Relaxed structures: BiSb3S3Te3

Sheets with different numbers of (100) layers were taken from layered BiSb3S3Te3, stacked as in the bulk. Indices refer to the conventional cell of the ordered crystal (Cm). Each sheet stands free in vacuum, and its atoms and in-plane lattice relaxed.

A sheet of BiSb3S3Te3 (Cm), 1 layer, relaxed in PBE+D3(BJ) (GPAW):
10
Lattice="7.038 0 0 0 4.0807 0 0 0 20.1658" pbc="T T F"
S 1.299 2.04 6.484
S 4.651 0 6.625
Sb 2.369 0 7.826
Bi 5.983 2.04 8.004
S 7.021 0 9.842
Te 3.494 2.04 9.899
Sb 1.029 2.04 11.686
Sb 4.743 0 11.824
Te 2.277 0 13.42
Te 5.842 2.04 13.687

A sheet of BiSb3S3Te3 (Cm), 2 layers, relaxed in PBE+D3(BJ) (GPAW):
20
Lattice="7.0497 0 0 0 4.089 0 0 0 29.6954" pbc="T T F"
S 1.306 2.044 6.428
S 4.666 0 6.576
Sb 2.38 0 7.758
Bi 6.001 2.044 7.959
S 7.034 0 9.79
Te 3.498 2.044 9.833
Sb 1.049 2.044 11.649
Sb 4.76 0 11.739
Te 2.306 0 13.365
Te 5.844 2.044 13.611
S 0.048 0 16.085
S 3.405 2.044 16.21
Sb 1.115 2.044 17.447
Bi 4.738 0 17.589
S 5.788 2.044 19.418
Te 2.256 0 19.487
Sb 6.834 0 21.261
Sb 3.501 2.044 21.419
Te 1.027 2.044 22.999
Te 4.607 0 23.269
